Crystal record: FePd2S2 (Ibam)

FePd2S2 was derived from FePd2Se2 (Ibam) by replacing Se by S.

The geometry is from PBEsol (our DFT code, 420 eV cutoff) under symmetry constraints. Single-point runs followed with the hybrid HSE06 (our DFT code). Values from the machine-learned potential PET-OMat-S follow a separate relaxation.

Computing times, on virtual CPUs of a shared AMD EPYC server
Method | k-points | One run
PBEsol (our DFT code) | 9×9×9 | 76 s on 1 CPU
r2SCAN (VASP) | 9×9×9 | not given
r2SCAN-L (VASP) | 9×9×9 | not given
HSE06 (our DFT code) | 9×9×9 | 90 s on 16 CPUs
HSE12s (our DFT code) | 5×5×5 | 54 s on 4 CPUs
PET-OMat-S | n/a | under 1 s on 1 CPU
PBEsol+DMFT (w2dynamics) | 8×8×8 | not given
One run is the wall time to compute the 10-atom cell from scratch, at fixed geometry with those k-points, plus any analysis of its bands, orbitals and charges, which differs between methods. DMFT's k-points and times are for primitive cells, which can have fewer atoms, and one run covers its bands and all the iterations of its loop.

The properties listed below are for a state with no moment on Fe. The formation energy's elemental references include the S8 molecule. HSE06 tends to make a metal's bands too wide and its moments too large, so a GGA is often nearer to measurement. The density of states is a broadened average over interpolated bands, and can be 20% or more from the value at the Fermi level itself.

The crystal is orthorhombic (Ibam). Its primitive cell in extended XYZ format, in Å:
10
Lattice="4.9589 -2.8164 -2.4614 -4.9589 2.8164 -2.4614 4.9589 2.8164 2.4614" pbc="T T T"
Fe 0 0 -3.692
Fe 0 0 -1.231
S 1.382 1.126 -2.461
S 3.576 1.691 0
S 3.576 -1.691 -2.461
S 1.382 4.507 0
Pd 3.78 0.632 -2.461
Pd 1.178 2.184 0
Pd 6.137 0.632 0
Pd -1.178 2.184 -2.461

Property | PBEsol | HSE06 | PET-OMat-S
Formation energy (eV/atom) | −0.438 | n/a | −0.311
Volume per atom (Å³) | 13.75 | n/a | 14.53
Bulk modulus (GPa) | n/a | n/a | 114
Density of states within 0.4 eV of E_F (states/eV per atom) | 0.53 | 0.26 | n/a

It has no band gap in PBEsol, and the states at the Fermi level are mainly Fe d and Pd d. It has none in HSE06 either. Dynamical mean-field theory (PBEsol+DMFT in w2dynamics; U = 6.6 eV and J = 0.82 eV on Fe d; U = 5.1 eV and J = 0.7 eV on Pd d; a static U of 3 eV on S p) describes the paramagnet at 600 K. Such results depend on U and J, and some true Mott insulators stay metals. The paramagnet is a Fermi liquid. It has a mass enhancement of 1.4 and no large unscreened d moment.

At 0 K, PET-OMat-S finds no imaginary vibration in a supercell of 80 atoms.